Ba2Au3 (R-3m)

The starting structure is a calculated one from the Alexandria database (agm003194936).

Method
VASP relaxed the cell in r2SCAN, with PBE PAW potentials (Ba_sv_GW, Au), a 520 eV cutoff, Gaussian smearing of 0.1 eV. That geometry also served for the hybrid HSE06 (VASP). A copy was also relaxed with PBEsol (VASP) and the machine-learned potential MACE-MPA-0.

Computing times, on virtual CPUs of a shared Intel Xeon server
Method | k-points | One run
r2SCAN (VASP) | 10×10×10 | not given
r2SCAN (GPAW) | 10×10×10 | 18 min on 6 CPUs
PBEsol (VASP) | 10×10×10 | not given
LAK (VASP) | 10×10×10 | not given
OFR2 (VASP) | 10×10×10 | not given
HSE06 (VASP) | 10×10×10 | not given
MACE-MPA-0 | n/a | under 1 s on 1 CPU
One run is the wall time to compute the 5-atom cell from scratch, at fixed geometry with those k-points, plus any analysis of its bands, orbitals and charges, which differs between methods. HSE06 (VASP) takes its exact exchange from every second k-point along each axis.

HSE06 tends to make a metal's bands too wide and its moments too large, so a GGA is often nearer to measurement. The density of states is a broadened average over interpolated bands, and can be 20% or more from the value at the Fermi level itself.

Structure
The crystal is trigonal (R-3m). Its primitive cell in extended XYZ format, in Å:
5
Lattice="4.8111 0 0 -2.4055 -4.1665 0 0 2.7777 -7.9938" pbc="T T T"
Ba 2.406 1.389 -6.066
Ba 0 -2.778 -1.928
Au 0 0 0
Au 2.406 -1.389 -3.956
Au 0 0 -4.038

Stability
At 0 K, MACE-MPA-0 finds no imaginary vibration in a supercell of 40 atoms.

Properties
Method | Formation energy (eV/atom) | Volume per atom (Å³) | Bulk modulus (GPa) | Density of states at E_F (states/eV per atom)
r2SCAN | −0.803 | 32.05 | n/a | 0.52
HSE06 | n/a | n/a | n/a | 0.43
PBEsol | −0.659 | 30.36 | n/a | 0.49
MACE-MPA-0 | −0.724 | 33.49 | 32 | n/a

It has no band gap in r2SCAN. It has none in HSE06 either.